Relaxed structures: BeZn3S4

In BeZn3S4, every Zn atom was replaced by Cd or Hg. Each began in the structure of BeZn3S4, and the atoms and the lattice relaxed within its symmetry.

BeZn3S4 (P-43m), relaxed in r2SCAN (our DFT code):
{"group": "P-43m", "cell": {"a": 5.259}, "sites": [["Be", "1a", 0, 0, 0], ["S", "4e", 0.2356, 0.2356, 0.2356], ["Zn", "3c", 0, 0.5, 0.5]]}

BeCd3S4 (P-43m), held on the lattice of BeZn3S4, relaxed in r2SCAN (our DFT code):
{"group": "P-43m", "cell": {"a": 5.259}, "sites": [["Be", "1a", 0, 0, 0], ["Cd", "3c", 0, 0.5, 0.5], ["S", "4e", 0.2191, 0.2191, 0.2191]]}

BeCd3S4 (P-43m), held on the lattice of BeZn3S4, relaxed in PBEsol (VASP):
{"group": "P-43m", "cell": {"a": 5.229}, "sites": [["Be", "1a", 0, 0, 0], ["Cd", "3c", 0, 0.5, 0.5], ["S", "4e", 0.2187, 0.2187, 0.2187]]}
